Relaxed structures: FeCo2PtNi4

One point defect at a time was put into FeCo2PtNi4: Fe-on-Co antisite; Pt-on-Ni antisite (next to 4 Co, 4 Ni and 4 Pt). The perfect cell has 32 atoms. Its lattice was held, and the atoms relaxed.

FeCo2PtNi4 (P4mm), spin-polarized, relaxed in PBEsol:
{"group": "P4mm", "cell": {"a": 3.546, "c": 7.099}, "sites": [["Co", "2c", 0, 0.5, 0.2583], ["Fe", "1a", 0, 0, 0.4992], ["Ni", "1b", 0.5, 0.5, 0.0019], ["Ni", "1b", 0.5, 0.5, 0.5012], ["Ni", "2c", 0, 0.5, 0.7399], ["Pt", "1a", 0, 0, 0.0014]]}

A neutral Fe-on-Co antisite in FeCo2PtNi4 (P4mm), 32-atom cell, spin-polarized, relaxed in PBEsol:
32
Lattice="0 -7.0916 0 -7.0916 0 0 3.5458 -3.5458 -7.0991" pbc="T T T"
Ni -1.781 -8.864 -7.089
Ni 1.781 -8.864 -7.089
Pt -3.546 -7.088 -7.091
Pt 0 -7.09 -7.092
Ni -1.77 -5.319 -7.09
Ni 1.77 -5.319 -7.09
Pt -3.546 -3.55 -7.091
Pt 0 -3.547 -7.092
Co -3.546 -8.864 -5.264
Fe 0 -8.864 -5.29
Co -1.779 -7.079 -5.268
Co 1.779 -7.079 -5.268
Co -3.546 -5.319 -5.255
Co 0 -5.319 -5.261
Co -1.779 -3.558 -5.268
Co 1.779 -3.558 -5.268
Fe -3.546 -7.098 -3.554
Fe -3.546 -3.539 -3.554
Fe 0 -7.068 -3.54
Ni -5.316 -5.319 -3.535
Ni -1.775 -5.319 -3.535
Fe 0 -3.569 -3.54
Ni -1.764 -1.773 -3.539
Ni 1.764 -1.773 -3.539
Ni -3.546 -1.773 -1.853
Ni -5.317 -7.094 -1.846
Ni -1.775 -7.094 -1.846
Ni -3.546 -5.319 -1.847
Ni 0 -5.319 -1.843
Ni -5.317 -3.544 -1.846
Ni -1.775 -3.544 -1.846
Ni 0 -1.773 -1.85

A neutral Pt-on-Ni antisite (next to 4 Co, 4 Ni and 4 Pt) in FeCo2PtNi4 (P4mm), 32-atom cell, spin-polarized, relaxed in PBEsol:
{"group": "I4mm", "cell": {"a": 7.092, "c": 14.198}, "sites": [["Co", "8d", 0, 0.2499, 0.1196], ["Co", "8d", 0, 0.2548, 0.62], ["Fe", "8c", 0.2497, 0.2497, 0.5005], ["Ni", "2a", 0, 0, 0.2486], ["Ni", "2a", 0, 0, 0.5007], ["Ni", "2a", 0, 0, 0.9987], ["Ni", "4b", 0, 0.5, 0.2492], ["Ni", "4b", 0, 0.5, 0.4993], ["Ni", "8d", 0, 0.2489, 0.3812], ["Ni", "8d", 0, 0.2535, 0.8808], ["Pt", "2a", 0, 0, 0.7497], ["Pt", "8c", 0.2432, 0.2432, 0.2492]]}
